Relaxed structures from a DFT study of Pb on Mg's site in MgO (Fm-3m)

They can include metastable forms and reference structures, such as a clean host or a free molecule. Learned potentials proposed many of the starting structures, and made any amorphous part.

A periodic cell (Mg38O39Pb, charge +2), relaxed in r2SCAN:
78
Lattice="-6.306 4.204 6.306 -6.306 -6.306 4.204 6.306 4.204 6.306" pbc="T T T"
O -2.091 -2.089 2.086
O 0.001 0.001 2.126
Mg -2.172 0.002 2.164
Mg -4.133 -4.139 4.197
O -4.203 -2.097 4.196
Mg -2.098 -2.097 4.203
Mg -4.207 -0.004 4.207
O -2.101 0.002 4.206
Mg 0.001 0.008 4.242
O -4.214 2.112 4.214
Mg -2.095 2.1 4.205
O 0.001 2.1 4.205
Mg 2.097 2.1 4.206
O -4.214 -4.218 6.288
O -6.304 -2.102 6.295
Mg -4.206 -2.101 6.294
O -2.101 -2.108 6.295
Mg -6.305 -0.044 6.311
O -4.203 -0.009 6.306
Mg -2.098 -0.009 6.298
O 0.002 -0.01 6.3
Mg -4.132 2.033 6.305
O -6.305 2.072 6.303
O -2.092 2.1 6.307
Mg 0.001 2.106 6.296
O 2.094 2.1 6.307
O -4.171 4.202 6.301
Mg -2.052 4.202 6.302
O 0.001 4.202 6.302
Mg 2.053 4.202 6.302
O 4.172 4.201 6.301
Mg -6.305 -4.138 6.368
Mg -2.171 -2.107 8.337
Mg 0.002 0.064 8.337
O -8.398 -2.109 8.403
Mg -6.305 -2.097 8.41
O -4.212 -2.109 8.403
Mg -8.4 -0.007 8.404
O -6.304 -0.007 8.402
Mg -4.208 -0.008 8.404
O -2.089 -0.017 8.415
O -4.214 2.115 8.392
Mg -2.095 2.106 8.403
O 0 2.105 8.405
Mg 2.096 2.106 8.403
O -2.092 4.207 8.405
Mg 0.001 4.196 8.398
O 2.094 4.207 8.405
Mg -6.306 2.034 8.47
Mg -4.132 4.205 8.47
Mg 0.001 6.237 10.439
Pb 0 -2.101 10.502
O -8.399 -0.001 10.5
Mg -6.306 -0.008 10.512
O -4.212 -0.001 10.501
O 0.001 0.027 10.503
Mg -2.172 0.064 10.502
O -6.305 2.108 10.505
Mg -4.206 2.107 10.509
O -2.1 2.107 10.502
Mg 0.001 2.143 10.497
O -4.203 4.206 10.512
Mg -2.098 4.199 10.514
O 0.001 4.201 10.514
O -2.09 6.316 10.52
Mg -8.401 -0.003 12.602
O -6.305 -0.001 12.603
Mg -4.209 -0.003 12.602
O -2.09 -0.014 12.593
Mg -6.305 2.091 12.563
O -4.202 2.096 12.6
Mg -2.097 2.103 12.6
Mg -4.206 4.195 12.604
O -2.1 4.195 12.612
Mg -2.172 6.237 12.611
Mg -4.132 2.097 14.642
O -6.305 2.097 14.678
O -4.213 4.188 14.721

A periodic cell (Mg38O39Pb), relaxed in r2SCAN:
78
Lattice="-6.306 4.204 6.306 -6.306 -6.306 4.204 6.306 4.204 6.306" pbc="T T T"
O -2.093 -2.088 2.1
Mg -2.138 0.01 2.146
O 0.007 0.009 2.331
Mg -4.157 -4.16 4.206
O -4.181 -2.076 4.201
Mg -2.096 -2.082 4.206
Mg -4.198 0.009 4.223
O -2.113 0.015 4.23
O -4.202 2.116 4.217
Mg -2.089 2.11 4.218
O 0.006 2.131 4.229
Mg 2.101 2.109 4.217
Mg 0.006 0.022 4.279
Mg -6.301 -4.162 6.347
O -4.202 -4.206 6.304
O -6.299 -2.089 6.32
Mg -4.198 -2.1 6.298
O -2.112 -2.105 6.292
Mg -6.3 -0.062 6.327
O -4.18 -0.016 6.321
Mg -2.096 -0.007 6.316
O 0.006 0.013 6.305
O -6.299 1.886 6.318
Mg -4.158 2.069 6.316
O -2.075 2.087 6.318
Mg 0.005 2.105 6.312
O 2.086 2.087 6.317
Pb -6.299 4.207 6.311
O -8.381 -2.101 8.393
Mg -6.3 -2.095 8.411
O -4.22 -2.102 8.393
Mg -2.138 -2.099 8.375
Mg -8.396 -0.001 8.415
O -6.301 -0.013 8.438
Mg -4.205 -0.001 8.415
O -2.093 -0.001 8.422
Mg 0.006 0.041 8.379
Mg -6.3 2.073 8.449
O -4.2 2.115 8.407
Mg -2.089 2.116 8.413
O 0.006 2.127 8.392
Mg 2.101 2.116 8.413
O -2.074 4.216 8.435
Mg 0.006 4.209 8.418
O 2.086 4.216 8.435
Mg -4.156 4.213 8.453
O -10.277 -2.096 10.517
Mg -8.328 -2.096 10.516
O -6.3 -2.095 10.516
Mg -4.272 -2.095 10.516
O -2.324 -2.093 10.518
O -8.381 0.028 10.51
Mg -6.3 0.011 10.517
O -4.221 0.028 10.51
Mg -2.137 0.044 10.513
O 0.006 0.228 10.511
O -6.3 2.103 10.522
Mg -4.198 2.121 10.512
O -2.112 2.129 10.507
Mg 0.006 2.177 10.502
O -4.181 4.219 10.537
Mg -2.096 4.214 10.529
O 0.006 4.204 10.509
O -2.092 6.321 10.524
Mg 0.006 6.276 10.481
Mg -6.3 2.094 12.548
Mg -8.396 0.005 12.61
O -6.301 -0.016 12.599
Mg -4.205 0.005 12.61
O -2.093 -0.001 12.612
O -4.18 2.099 12.597
Mg -2.096 2.105 12.605
Mg -4.199 4.197 12.622
O -2.113 4.19 12.627
Mg -2.138 6.273 12.621
O -6.298 2.108 14.495
Mg -4.157 2.106 14.682
O -4.2 4.204 14.728

A periodic cell (Mg38O39Pb, charge +1, atomic moments summing to 0.9 μB), relaxed in r2SCAN:
78
Lattice="-6.306 4.204 6.306 -6.306 -6.306 4.204 6.306 4.204 6.306" pbc="T T T"
O -2.094 -2.094 2.088
Mg -2.158 0.001 2.151
O 0.001 0.001 2.247
Mg -4.146 -4.152 4.197
O -4.195 -2.089 4.192
Mg -2.1 -2.092 4.199
Mg -4.205 -0.002 4.21
O -2.11 0.006 4.214
O -4.21 2.11 4.209
Mg -2.095 2.101 4.206
O 0.001 2.112 4.212
Mg 2.097 2.102 4.206
Mg 0.001 0.01 4.257
O -4.21 -4.216 6.292
O -6.305 -2.101 6.3
Mg -4.204 -2.104 6.29
O -2.109 -2.111 6.287
Mg -6.305 -0.059 6.313
O -4.195 -0.016 6.309
Mg -2.1 -0.013 6.302
O 0.001 -0.003 6.298
O -6.305 1.952 6.305
Mg -4.146 2.046 6.304
O -2.084 2.088 6.307
Mg 0.001 2.101 6.297
O 2.086 2.088 6.307
Pb -6.304 4.201 6.306
Mg -6.305 -4.154 6.353
O -8.39 -2.109 8.391
Mg -6.305 -2.1 8.404
O -4.22 -2.109 8.391
Mg -2.158 -2.106 8.35
Mg -8.401 -0.009 8.405
O -6.305 -0.014 8.415
Mg -4.209 -0.009 8.405
O -2.094 -0.012 8.413
Mg 0.001 0.05 8.352
O -4.21 2.11 8.394
Mg -2.095 2.107 8.402
O 0.001 2.113 8.391
Mg 2.097 2.107 8.402
O -2.084 4.208 8.415
Mg 0.001 4.198 8.402
O 2.086 4.208 8.415
Mg -6.305 2.049 8.456
Mg -4.146 4.205 8.457
O -10.361 -2.104 10.505
Mg -8.346 -2.104 10.505
O -6.305 -2.104 10.505
Mg -4.263 -2.104 10.505
O -2.248 -2.104 10.505
O -8.39 0.01 10.5
Mg -6.305 -0.002 10.509
O -4.22 0.01 10.5
Mg -2.158 0.052 10.503
O 0.001 0.145 10.502
O -6.305 2.101 10.51
Mg -4.204 2.112 10.505
O -2.109 2.115 10.498
Mg 0.001 2.157 10.493
O -4.194 4.21 10.521
Mg -2.099 4.202 10.517
O 0.001 4.199 10.506
O -2.094 6.314 10.515
Mg 0.001 6.252 10.454
Mg -8.401 -0.003 12.6
O -6.305 -0.014 12.595
Mg -4.209 -0.003 12.601
O -2.094 -0.012 12.597
Mg -6.305 2.088 12.551
O -4.195 2.093 12.593
Mg -2.099 2.1 12.596
Mg -4.204 4.191 12.608
O -2.109 4.188 12.615
Mg -2.158 6.251 12.61
O -6.305 2.097 14.563
Mg -4.146 2.098 14.656
O -4.21 4.192 14.719

A periodic cell (Mg79O80Pb, charge +2), relaxed in r2SCAN:
160
Lattice="-4.204 8.408 8.408 -8.408 8.408 -4.204 -4.204 -8.408 8.408" pbc="T T T"
O -4.204 4.204 -2.102
O -6.321 6.319 -2.116
O -8.408 8.408 -2.057
Mg -8.409 6.232 -2.03
Pb -0.001 0.001 -0.001
O -4.212 2.101 -0.001
Mg -2.174 2.175 -0.001
Mg -8.409 4.19 0.015
O -6.312 4.207 -0.002
Mg -4.219 4.218 -0.001
Mg -10.515 6.302 0.015
O -8.409 6.308 0.009
Mg -6.303 6.301 0.015
O -10.508 8.408 0.007
Mg -10.515 10.515 0.015
Mg -8.411 8.408 0.065
Mg -6.306 0 2.102
O -4.21 0 2.096
O -10.524 2.089 2.117
Mg -8.393 2.108 2.099
O -6.306 2.103 2.102
Mg -4.219 2.108 2.105
O -2.088 2.089 2.087
Mg -10.504 4.22 2.099
O -8.411 4.202 2.108
Mg -6.306 4.204 2.102
O -4.202 4.201 2.096
O -10.509 6.308 2.105
Mg -8.409 6.303 2.111
O -6.306 6.306 2.102
Mg -10.516 8.408 2.113
O -8.408 8.408 2.112
Mg -6.306 8.408 2.102
O -10.509 10.508 2.105
Mg -8.409 10.513 2.111
Mg -10.504 12.596 2.099
Mg -2.174 0.001 2.174
O -2.102 -4.204 4.204
Mg -6.297 -2.105 4.204
O -4.198 -2.099 4.199
O -10.465 0 4.204
Mg -8.343 0 4.207
O -6.296 0 4.204
Mg -4.216 0 4.218
O -8.4 2.1 4.205
Mg -6.297 2.106 4.205
O -4.198 2.099 4.199
Mg -10.438 2.175 4.205
O -10.512 4.213 4.206
Mg -8.393 4.218 4.205
O -6.3 4.207 4.206
Mg -4.203 4.19 4.189
O -2.102 4.204 4.204
Mg -10.508 6.317 4.205
O -8.403 6.309 4.21
Mg -6.309 6.301 4.189
O -4.203 6.308 4.195
O -10.51 8.408 4.206
Mg -8.422 8.408 4.192
O -6.3 8.408 4.199
Mg -10.508 10.5 4.205
O -8.403 10.507 4.21
O -10.512 12.603 4.206
Mg -4.203 6.233 6.234
Mg -6.378 8.408 6.235
Mg -6.309 -4.188 6.3
O -4.202 -4.195 6.308
Mg -8.393 -2.106 6.311
O -6.303 -2.1 6.305
Mg -4.203 -2.091 6.304
O -8.401 0 6.304
Mg -6.295 0 6.312
O -4.202 0 6.306
O -10.525 2.089 6.292
Mg -8.393 2.107 6.311
O -6.303 2.1 6.305
Mg -4.203 2.092 6.304
O -12.614 4.213 6.304
Mg -10.507 4.22 6.312
O -8.408 4.204 6.306
Mg -6.309 4.188 6.3
O -4.202 4.196 6.308
Mg -12.613 6.317 6.308
O -10.513 6.308 6.307
Mg -8.423 6.302 6.301
O -6.291 6.319 6.32
O -12.615 8.408 6.306
Mg -10.521 8.408 6.301
O -8.415 8.408 6.308
Mg -12.613 10.5 6.308
O -10.513 10.508 6.307
Mg -8.423 10.515 6.301
O -12.614 12.603 6.304
Mg -10.507 12.596 6.312
Mg -10.438 0 6.377
Mg -12.613 2.176 6.378
O -4.204 -6.259 8.408
O -6.304 -4.195 8.406
Mg -4.204 -4.136 8.408
O -8.413 -2.099 8.402
Mg -6.308 -2.091 8.407
O -4.204 -2.09 8.408
O -10.516 0 8.414
Mg -8.394 0 8.42
O -6.306 0 8.405
Mg -4.204 0 8.408
O -12.613 2.1 8.416
Mg -10.507 2.108 8.423
O -8.413 2.099 8.402
Mg -6.308 2.092 8.407
O -4.204 2.09 8.408
Mg -4.204 4.136 8.408
Mg -12.613 4.218 8.423
O -10.516 4.201 8.406
Mg -8.423 4.19 8.407
O -6.304 4.196 8.406
Mg -6.378 6.233 8.407
O -12.618 6.309 8.413
Mg -10.52 6.303 8.408
O -8.417 6.308 8.407
O -4.204 6.26 8.409
Mg -12.6 8.408 8.394
O -10.52 8.408 8.408
Mg -8.473 8.408 8.405
O -6.351 8.408 8.408
O -12.618 10.507 8.413
Mg -10.519 10.513 8.408
Mg -14.643 8.408 10.438
Mg -6.312 -4.188 10.513
Mg -8.408 -2.105 10.501
O -6.307 -2.1 10.507
O -8.408 0 10.5
Mg -6.3 0 10.499
O -10.51 2.103 10.51
Mg -8.408 2.105 10.501
O -6.307 2.1 10.507
O -12.614 4.207 10.516
Mg -10.51 4.204 10.51
O -8.405 4.207 10.504
Mg -6.312 4.188 10.513
O -14.728 6.319 10.525
Mg -12.597 6.301 10.506
O -10.51 6.306 10.51
Mg -8.423 6.301 10.514
O -6.292 6.319 10.495
O -12.607 8.408 10.516
Mg -8.405 0 12.547
Mg -6.301 -2.106 12.597
O -6.308 0 12.605
Mg -10.514 2.108 12.597
O -8.407 2.1 12.604
Mg -6.301 2.106 12.597
Mg -12.597 4.19 12.613
O -10.504 4.201 12.614
Mg -8.407 4.218 12.597
Mg -14.642 6.233 12.613
O -12.603 6.308 12.613
Mg -8.407 2.175 14.642
O -8.408 0 14.669
O -10.495 2.089 14.728

A periodic cell (Mg79O80Pb), relaxed in r2SCAN:
160
Lattice="-4.204 8.408 8.408 -8.408 8.408 -4.204 -4.204 -8.408 8.408" pbc="T T T"
O -4.204 4.204 -2.102
Mg -8.409 6.262 -2.06
O -6.309 6.308 -2.104
O -8.411 8.408 -1.869
Pb 0 0 0
O -4.232 2.124 -0.004
Mg -2.145 2.146 -0.001
Mg -8.411 4.194 0.013
O -6.311 4.208 0
Mg -4.217 4.214 -0.003
Mg -10.512 6.305 0.009
O -8.412 6.284 0.028
Mg -6.31 6.306 0.01
Mg -10.512 10.51 0.009
Mg -8.414 8.408 0.078
Mg -6.306 0 2.102
O -4.231 0 2.119
Mg -2.146 0 2.142
O -10.512 2.1 2.105
Mg -8.398 2.102 2.106
O -6.306 2.105 2.102
Mg -4.214 2.102 2.098
O -2.1 2.1 2.098
Mg -10.509 4.214 2.103
O -8.408 4.199 2.107
Mg -6.306 4.204 2.102
O -4.204 4.199 2.097
O -10.511 6.31 2.106
Mg -8.408 6.296 2.11
O -6.306 6.303 2.102
Mg -10.522 8.408 2.108
O -8.415 8.408 2.112
Mg -6.306 8.408 2.102
O -10.511 10.506 2.106
Mg -8.408 10.52 2.11
Mg -10.509 12.602 2.103
O -2.102 -4.204 4.204
Mg -6.298 -2.112 4.204
O -4.204 -2.1 4.197
O -10.277 0 4.206
Mg -8.329 0 4.21
O -6.296 0 4.21
Mg -4.215 0 4.21
O -2.129 0 4.229
Mg -10.468 2.146 4.205
O -8.38 2.124 4.208
Mg -6.298 2.112 4.204
O -4.204 2.099 4.197
O -10.487 4.233 4.205
Mg -8.395 4.214 4.207
O -6.301 4.208 4.204
Mg -4.201 4.194 4.191
O -2.102 4.204 4.204
Mg -10.501 6.314 4.204
O -8.401 6.308 4.204
Mg -6.301 6.306 4.194
O -4.2 6.284 4.176
O -10.514 8.408 4.198
Mg -8.414 8.408 4.193
O -6.323 8.408 4.177
Mg -10.501 10.501 4.204
O -8.401 10.507 4.204
O -10.487 12.582 4.205
Mg -6.305 -4.194 6.305
O -4.203 -4.175 6.283
Mg -8.399 -2.103 6.308
O -6.302 -2.098 6.307
Mg -4.204 -2.094 6.297
Mg -10.47 0 6.349
O -8.382 0 6.333
Mg -6.3 0 6.318
O -4.21 0 6.31
Mg -12.613 2.145 6.348
O -10.513 2.1 6.304
Mg -8.399 2.102 6.308
O -6.301 2.098 6.307
Mg -4.204 2.094 6.297
O -12.614 4.233 6.329
Mg -10.511 4.214 6.307
O -8.408 4.204 6.306
Mg -6.305 4.194 6.305
O -4.202 4.175 6.283
Mg -12.612 6.314 6.315
O -10.514 6.309 6.305
Mg -8.417 6.305 6.304
O -6.302 6.308 6.308
Mg -4.202 6.262 6.264
O -12.606 8.408 6.302
Mg -10.516 8.408 6.294
O -8.433 8.408 6.279
Mg -6.346 8.408 6.262
Mg -12.612 10.502 6.315
O -10.514 10.506 6.305
Mg -8.417 10.51 6.304
O -12.613 12.582 6.329
Mg -10.511 12.602 6.307
O -4.204 -6.072 8.408
O -6.329 -4.175 8.406
Mg -4.204 -4.123 8.408
O -8.415 -2.1 8.408
Mg -6.315 -2.094 8.408
O -4.204 -2.084 8.408
O -10.493 0 8.435
Mg -8.402 0 8.418
O -6.302 0 8.414
Mg -4.204 0 8.408
O -12.616 2.124 8.436
Mg -10.514 2.102 8.418
O -8.415 2.099 8.408
Mg -6.315 2.094 8.408
O -4.204 2.084 8.408
Mg -4.204 4.122 8.408
Mg -12.615 4.214 8.421
O -10.515 4.199 8.408
Mg -8.421 4.194 8.405
O -6.329 4.175 8.406
O -4.203 6.071 8.409
O -12.612 6.308 8.415
Mg -10.518 6.296 8.407
O -8.436 6.284 8.404
Mg -6.348 6.262 8.407
O -14.687 8.408 8.382
Mg -12.601 8.408 8.401
O -10.52 8.408 8.401
Mg -8.487 8.408 8.402
O -6.539 8.408 8.406
O -12.612 10.507 8.415
Mg -10.518 10.52 8.408
Mg -6.307 -4.194 10.509
Mg -8.407 -2.112 10.502
O -6.305 -2.099 10.506
O -8.401 0 10.5
Mg -6.294 0 10.504
O -10.51 2.104 10.51
Mg -8.407 2.112 10.502
O -6.305 2.098 10.506
O -12.612 4.208 10.515
Mg -10.51 4.204 10.51
O -8.408 4.209 10.505
Mg -6.306 4.194 10.509
O -14.715 6.308 10.513
Mg -12.602 6.305 10.514
O -10.51 6.303 10.51
Mg -8.418 6.306 10.506
O -6.304 6.308 10.506
Mg -14.67 8.408 10.469
O -12.585 8.408 10.493
Mg -8.402 0 12.533
Mg -6.304 -2.103 12.603
Mg -10.506 2.102 12.602
O -8.404 2.124 12.584
Mg -6.304 2.102 12.603
Mg -12.599 4.194 12.615
O -10.505 4.199 12.611
Mg -8.405 4.214 12.599
Mg -14.671 6.262 12.613
O -12.584 6.283 12.616
O -8.405 0 14.48
O -10.507 2.1 14.716
Mg -8.407 2.146 14.672

A periodic cell (Mg79O80Pb, charge +1, atomic moments summing to 0.9 μB), relaxed in r2SCAN:
160
Lattice="-4.204 8.408 8.408 -8.408 8.408 -4.204 -4.204 -8.408 8.408" pbc="T T T"
Pb -8.408 8.408 -4.202
O -4.204 4.204 -2.102
O -6.315 6.313 -2.109
Mg -8.409 6.245 -2.042
O -8.409 8.408 -1.953
O -4.221 2.113 -0.002
Mg -2.162 2.163 -0.001
Mg -8.409 4.192 0.014
O -6.311 4.208 -0.001
Mg -4.218 4.216 -0.001
Mg -10.514 6.303 0.013
O -8.41 6.295 0.018
Mg -6.306 6.303 0.013
Mg -10.514 10.513 0.013
Mg -8.412 8.408 0.065
Mg -6.306 0 2.102
O -4.219 0 2.109
O -10.518 2.095 2.111
Mg -8.395 2.105 2.102
O -6.306 2.104 2.102
Mg -4.217 2.105 2.103
O -2.094 2.095 2.093
Mg -10.506 4.217 2.101
O -8.409 4.2 2.107
Mg -6.306 4.204 2.102
O -4.203 4.2 2.097
O -10.51 6.308 2.106
Mg -8.409 6.3 2.11
O -6.306 6.304 2.102
Mg -10.519 8.408 2.11
O -8.411 8.408 2.11
Mg -6.306 8.408 2.102
O -10.51 10.507 2.106
Mg -8.409 10.516 2.11
Mg -10.506 12.599 2.101
Mg -2.161 0 2.161
O -2.102 -4.204 4.204
Mg -6.298 -2.108 4.205
O -4.201 -2.1 4.199
O -10.362 0 4.204
Mg -8.343 0 4.208
O -6.299 0 4.207
Mg -4.216 0 4.215
O -2.115 0 4.22
O -8.391 2.113 4.206
Mg -6.298 2.108 4.205
O -4.201 2.1 4.199
Mg -10.451 2.162 4.205
O -10.499 4.222 4.206
Mg -8.394 4.216 4.206
O -6.301 4.208 4.205
Mg -4.202 4.192 4.191
O -2.102 4.204 4.204
Mg -10.505 6.315 4.205
O -8.402 6.308 4.207
Mg -6.306 6.303 4.191
O -4.202 6.295 4.187
O -10.512 8.408 4.202
Mg -8.419 8.408 4.192
O -6.312 8.408 4.189
Mg -10.505 10.501 4.205
O -8.402 10.507 4.207
O -10.499 12.594 4.206
Mg -4.203 6.245 6.247
Mg -6.365 8.408 6.247
Mg -6.307 -4.191 6.302
O -4.202 -4.186 6.295
Mg -8.395 -2.105 6.31
O -6.302 -2.1 6.306
Mg -4.204 -2.093 6.302
O -8.392 0 6.319
Mg -6.298 0 6.315
O -4.206 0 6.308
O -10.519 2.095 6.299
Mg -8.396 2.105 6.31
O -6.302 2.1 6.306
Mg -4.204 2.093 6.302
O -12.614 4.221 6.317
Mg -10.509 4.217 6.31
O -8.408 4.204 6.306
Mg -6.307 4.191 6.303
O -4.202 4.186 6.295
Mg -12.612 6.315 6.311
O -10.514 6.308 6.306
Mg -8.42 6.303 6.303
O -6.297 6.313 6.314
O -12.61 8.408 6.305
Mg -10.518 8.408 6.298
O -8.424 8.408 6.294
Mg -12.612 10.501 6.311
O -10.513 10.507 6.306
Mg -8.42 10.513 6.302
O -12.614 12.594 6.317
Mg -10.508 12.599 6.31
Mg -10.451 0 6.366
Mg -12.613 2.162 6.366
O -4.204 -6.157 8.408
O -6.317 -4.186 8.407
Mg -4.204 -4.137 8.408
O -8.414 -2.1 8.405
Mg -6.311 -2.093 8.408
O -4.204 -2.091 8.408
O -10.503 0 8.424
Mg -8.397 0 8.42
O -6.304 0 8.41
Mg -4.204 0 8.408
O -12.614 2.113 8.426
Mg -10.51 2.105 8.421
O -8.414 2.099 8.405
Mg -6.311 2.093 8.408
O -4.204 2.091 8.408
Mg -4.204 4.137 8.408
Mg -12.614 4.216 8.422
O -10.515 4.2 8.407
Mg -8.422 4.192 8.407
O -6.317 4.186 8.407
Mg -6.365 6.245 8.408
O -4.204 6.156 8.408
O -12.615 6.308 8.414
Mg -10.518 6.3 8.408
O -8.425 6.295 8.406
O -14.701 8.408 8.392
Mg -12.6 8.408 8.397
O -10.517 8.408 8.405
Mg -8.473 8.408 8.404
O -6.454 8.408 8.408
O -12.615 10.507 8.414
Mg -10.518 10.516 8.408
Mg -6.31 -4.191 10.512
Mg -8.407 -2.108 10.502
O -6.306 -2.1 10.507
O -8.405 0 10.503
Mg -6.297 0 10.502
O -10.51 2.104 10.511
Mg -8.407 2.108 10.502
O -6.306 2.099 10.507
O -12.613 4.208 10.515
Mg -10.51 4.204 10.51
O -8.407 4.208 10.505
Mg -6.31 4.191 10.512
O -14.722 6.313 10.519
Mg -12.599 6.303 10.51
O -10.51 6.304 10.51
Mg -8.421 6.303 10.511
O -6.298 6.313 10.502
Mg -14.654 8.408 10.452
O -12.596 8.408 10.503
Mg -8.404 0 12.547
Mg -6.302 -2.105 12.6
Mg -10.511 2.105 12.599
O -8.406 2.113 12.595
Mg -6.302 2.105 12.6
Mg -12.598 4.192 12.614
O -10.505 4.2 12.613
Mg -8.406 4.216 12.598
Mg -14.654 6.245 12.613
O -12.595 6.295 12.615
O -8.407 0 14.566
O -10.501 2.095 14.722
Mg -8.407 2.163 14.655

A periodic cell (Mg38O39Pb, charge +2), relaxed in HSE06:
78
Lattice="-6.306 4.204 6.306 -6.306 -6.306 4.204 6.306 4.204 6.306" pbc="T T T"
O -2.091 -2.094 2.086
O 0.001 -0.001 2.126
Mg -2.166 -0.002 2.162
Mg -4.135 -4.143 4.198
O -4.205 -2.099 4.195
Mg -2.098 -2.095 4.201
Mg -4.206 -0.005 4.207
O -2.1 0.004 4.207
Mg 0.002 0.002 4.247
O -4.212 2.11 4.21
Mg -2.097 2.102 4.205
O 0.001 2.095 4.204
Mg 2.098 2.102 4.204
O -4.212 -4.216 6.289
O -6.306 -2.111 6.296
Mg -4.207 -2.101 6.293
O -2.101 -2.109 6.294
Mg -6.305 -0.052 6.305
O -4.204 -0.007 6.306
Mg -2.098 -0.01 6.3
O 0.001 -0.005 6.306
Mg -4.138 2.038 6.303
O -6.305 2.07 6.303
O -2.095 2.099 6.306
Mg 0.001 2.109 6.296
O 2.097 2.099 6.305
Pb -6.302 4.195 6.31
Mg -6.305 -4.147 6.365
Mg -2.168 -2.105 8.339
Mg 0 0.062 8.341
O -8.4 -2.108 8.402
Mg -6.305 -2.099 8.411
O -4.21 -2.107 8.403
Mg -8.404 -0.008 8.405
O -6.307 -0.006 8.398
Mg -4.209 -0.007 8.405
O -2.093 -0.013 8.416
O -4.21 2.111 8.392
Mg -2.095 2.106 8.402
O 0.002 2.105 8.408
Mg 2.1 2.106 8.402
O -2.094 4.207 8.403
Mg 0.002 4.197 8.395
O 2.098 4.207 8.403
Mg -6.303 2.038 8.465
Mg -4.138 4.204 8.467
Mg 0.001 6.244 10.443
O -10.481 -2.103 10.505
Mg -8.357 -2.104 10.504
O -6.305 -2.103 10.505
Mg -4.252 -2.104 10.505
O -2.126 -2.103 10.505
O -8.399 -0.001 10.502
Mg -6.304 -0.009 10.51
O -4.209 -0.001 10.501
O 0.002 0.024 10.504
Mg -2.167 0.063 10.505
O -6.306 2.104 10.503
Mg -4.207 2.109 10.508
O -2.1 2.107 10.501
Mg 0.001 2.149 10.5
O -4.203 4.208 10.512
Mg -2.097 4.201 10.512
O 0.001 4.207 10.509
O -2.092 6.316 10.517
Mg -8.403 -0.003 12.603
O -6.305 0.003 12.603
Mg -4.208 -0.003 12.602
O -2.092 -0.014 12.597
Mg -6.306 2.097 12.562
O -4.205 2.096 12.601
Mg -2.098 2.102 12.599
Mg -4.207 4.194 12.605
O -2.101 4.197 12.612
Mg -2.166 6.242 12.609
Mg -4.136 2.098 14.646
O -6.305 2.1 14.687
O -4.214 4.191 14.721

A periodic cell (Mg38O39Pb, charge +1, net moment 1 μB), relaxed in HSE06:
78
Lattice="-6.306 4.204 6.306 -6.306 -6.306 4.204 6.306 4.204 6.306" pbc="T T T"
O -2.095 -2.095 2.089
Mg -2.157 0.001 2.151
O 0.001 -0.001 2.231
Mg -4.146 -4.152 4.197
O -4.194 -2.091 4.194
Mg -2.099 -2.095 4.201
Mg -4.205 -0.003 4.209
O -2.111 0.004 4.212
O -4.209 2.109 4.209
Mg -2.095 2.101 4.207
O 0.001 2.111 4.211
Mg 2.097 2.101 4.207
Mg 0.001 0.007 4.251
O -4.209 -4.214 6.292
O -6.305 -2.101 6.304
Mg -4.205 -2.103 6.293
O -2.11 -2.109 6.289
Mg -6.305 -0.054 6.311
O -4.194 -0.015 6.307
Mg -2.099 -0.011 6.3
O 0.001 0 6.298
O -6.305 1.966 6.303
Mg -4.146 2.047 6.305
O -2.087 2.089 6.307
Mg 0.001 2.103 6.298
O 2.089 2.089 6.307
Mg -6.305 -4.155 6.355
O -8.393 -2.109 8.393
Mg -6.305 -2.1 8.407
O -4.217 -2.109 8.393
Mg -2.158 -2.107 8.35
Mg -8.401 -0.009 8.404
O -6.305 -0.013 8.414
Mg -4.209 -0.009 8.404
O -2.095 -0.011 8.412
Mg 0.001 0.051 8.352
O -4.209 2.109 8.395
Mg -2.095 2.107 8.403
O 0.001 2.112 8.393
Mg 2.097 2.107 8.403
O -2.087 4.208 8.415
Mg 0.001 4.199 8.4
O 2.089 4.208 8.414
Mg -6.305 2.048 8.455
Mg -4.146 4.205 8.457
O -10.374 -2.104 10.505
Mg -8.352 -2.104 10.506
O -6.305 -2.104 10.506
Mg -4.258 -2.104 10.506
O -2.236 -2.104 10.505
O -8.393 0.009 10.5
Mg -6.305 -0.005 10.509
O -4.217 0.009 10.5
Mg -2.158 0.052 10.503
O 0.001 0.133 10.504
O -6.305 2.098 10.509
Mg -4.205 2.11 10.507
O -2.11 2.113 10.5
Mg 0.001 2.152 10.496
O -4.193 4.208 10.518
Mg -2.098 4.201 10.515
O 0.001 4.199 10.503
O -2.095 6.313 10.515
Mg 0.001 6.253 10.453
Mg -8.401 -0.002 12.6
O -6.305 -0.012 12.596
Mg -4.209 -0.002 12.601
O -2.095 -0.01 12.598
Mg -6.305 2.091 12.555
O -4.194 2.094 12.595
Mg -2.098 2.101 12.598
Mg -4.205 4.193 12.606
O -2.11 4.189 12.613
Mg -2.158 6.251 12.611
Pb 0.001 8.406 12.609
O -6.305 2.099 14.575
Mg -4.146 2.097 14.656
O -4.209 4.193 14.718
